Computed properties of Ba5Hf4Se13 (I4/mmm)

Ba5Hf4Se13 was modelled from Ba5Hf4S13 (I4/mmm) by replacing S by Se.

The geometry is from r2SCAN (VASP, 520 eV cutoff) under symmetry constraints. Single-point runs followed with the hybrid HSE06 (VASP). Values from PBEsol (VASP) and the machine-learned potential MACE-MPA-0 follow a separate relaxation.

Computing times, on virtual CPUs of a shared Intel Xeon server
Method | k-points | One run
r2SCAN (VASP) | 6×6×6 | 7.5 min on 16 CPUs
PBEsol (VASP) | 6×6×6 | 4.6 min on 16 CPUs
HSE06 (VASP) | 3×3×3 | 69 min on 16 CPUs
MACE-MPA-0 | n/a | under 1 s on 1 CPU
One run is the wall time to compute the 22-atom cell from scratch, at fixed geometry with those k-points, plus any analysis of its bands, orbitals and charges, which differs between methods.

A machine-learned potential finds that this structure, once disturbed, distorts and gains at least 15 meV per atom.

{"space_group": "I4/mmm (No. 139)", "abc_angstrom": [5.202, 5.202, 47.487], "angles": [90, 90, 90], "sites": [["Se", "2b", 0, 0, 0.5], ["Se", "4e", 0, 0, 0.2784], ["Se", "4e", 0, 0, 0.3899], ["Se", "8g", 0, 0.5, 0.0545], ["Se", "8g", 0, 0.5, 0.1634], ["Ba", "2a", 0, 0, 0], ["Ba", "4e", 0, 0, 0.1064], ["Ba", "4e", 0, 0, 0.2102], ["Hf", "4e", 0, 0, 0.3328], ["Hf", "4e", 0, 0, 0.4445]]}

Property | Method and value
Band gap (eV) | r2SCAN gives 0.54, HSE06 gives 0.83, PBEsol gives 0.10
Formation energy (eV/atom) | r2SCAN gives −1.925, PBEsol gives −1.653, MACE-MPA-0 gives −1.643
Volume per atom (Å³) | r2SCAN gives 29.21, PBEsol gives 28.32, MACE-MPA-0 gives 29.53
Bulk modulus (GPa) | MACE-MPA-0 gives 51
Harmonic-mean electron mass (m_e) | r2SCAN gives 0.250

In r2SCAN the gap is indirect; the valence edge is mainly Se p; the conduction edge is mainly Hf d.

At 0 K, MACE-MPA-0 finds a vibration that is very soft or unstable.